Orthorhombic TiNiAl2 from first principles

This crystal was modelled from TiPtAl2 (Pmc21; itself made from TiSi by substitution) by replacing Pt by Ni.

Structure relaxed by PBEsol in a DFT program. Relaxed separately: the machine-learned potential PET-OMat-S.

Computing times, on virtual CPUs of a shared Intel Xeon (Granite Rapids) server
Method | k-points | Work | Runs | Total CPU time
PBEsol | 8×6×7 | 4 cells of 8 atoms, relaxed | 24 | 19 min
PET-OMat-S | n/a | 4 cells of 8 atoms, relaxed, some with phonons and elastic constants | 136 | 2.5 min
This crystal was computed as one of a series. A total includes any relaxation, mostly from another method's geometry, and further runs for band edges, spin states, other properties or references, whose cells and meshes can differ.

The properties listed below are for a state with no moment on Ni. The density of states is a broadened average over interpolated bands, and can be 20% or more from the value at the Fermi level itself.

data_TiNiAl2
_symmetry_space_group_name_H-M 'Pmc21'
_symmetry_Int_Tables_number 26
_cell_length_a 4.312
_cell_length_b 5.44
_cell_length_c 4.789
_cell_angle_alpha 90
_cell_angle_beta 90
_cell_angle_gamma 90
loop_
_atom_site_label
_atom_site_fract_x
_atom_site_fract_y
_atom_site_fract_z
Al1 0 0.3848 0.0975
Al2 0.5 0.1555 0.9155
Ti1 0 0.1167 0.5767
Ni1 0.5 0.3695 0.4103

Property | Method and value
Formation energy (eV/atom) | PBEsol gives −0.338, PET-OMat-S gives −0.348
Volume per atom (Å³) | PBEsol gives 14.04, PET-OMat-S gives 14.42
Bulk modulus (GPa) | PET-OMat-S gives 121
Density of states at E_F (states/eV per atom) | PBEsol gives 0.77

It has no band gap in PBEsol. The force field EAM disagrees on the bulk modulus, giving 74 GPa.

At 0 K, PET-OMat-S finds it unstable, with imaginary vibration in a supercell of 64 atoms (down to 71i cm⁻¹).